Computed properties of Sr2Pd3CdBi4 (P-4m2)

This crystal was derived from Sr2Pd3AgBi4 (P-4m2) by replacing Ag by Cu, then replacing Cu by Cd.

How was it computed?
Our DFT code relaxed the cell in r2SCAN, with our DFT code's soft PAW datasets, plane waves to 500 eV, Gaussian smearing of 0.1 eV. A copy was also relaxed with the hybrid HSE06 (our DFT code) and PBEsol (our DFT code).

Computing times, on virtual CPUs of a shared AMD EPYC server
Method | k-points | One run
r2SCAN (our DFT code) | 7×7×3 | 96 s on 1 CPU
PBEsol (our DFT code) | 7×7×3 | 54 s on 1 CPU
MS-B86bl (VASP) | 7×7×3 | not given
r2SCAN+SOC (our DFT code) | 7×7×3 | 2.6 min on 6 CPUs
HSE06 (our DFT code) | 7×7×3 | 62 s on 8 CPUs
HISS (our DFT code) | 7×7×3 | 60 s on 8 CPUs
One run is the wall time to compute the 10-atom cell from scratch, at fixed geometry with those k-points, plus any analysis of its bands, orbitals and charges, which differs between methods.

A machine-learned potential finds that this structure, once disturbed, distorts and gains at least 10 meV per atom. HSE06 tends to make a metal's bands too wide and its moments too large, so a GGA is often nearer to measurement. The density of states is a broadened average over interpolated bands, and can be 20% or more from the value at the Fermi level itself.

What does the calculation predict?
Property | Method and value
Formation energy (eV/atom) | r2SCAN gives −0.578, HSE06 gives −0.663, PBEsol gives −0.538
Volume per atom (Å³) | r2SCAN gives 26.63, HSE06 gives 26.49, PBEsol gives 25.91
Density of states at E_F (states/eV per atom) | r2SCAN gives 0.31, HSE06 gives 0.29, PBEsol gives 0.31
Highest phonon at Γ (cm⁻¹) | PBEsol gives 164

It has no band gap in r2SCAN, and the states at the Fermi level are mainly Bi p and Pd d. It has none in HSE06 or HISS either. With 10×10×4 k-points in place of 7×7×3, r2SCAN gives a density of states at E_F of 0.37 states/eV per atom.

What is known of its stability?
At 0 K, PBEsol finds it unstable, with imaginary vibration at the zone centre (down to 35i cm⁻¹).

Where are the atoms?
The crystal is tetragonal, P-4m2 (No. 115), with a = 4.776 Å, c = 11.673 Å. Its sites are Sr 2g (0, 1/2, 0.2520); Pd 1a (0, 0, 0), 2g (1/2, 0, 0.3736); Cd 1b (1/2, 1/2, 0); Bi 1c (1/2, 1/2, 1/2), 1d (0, 0, 1/2), 2g (1/2, 0, 0.1421).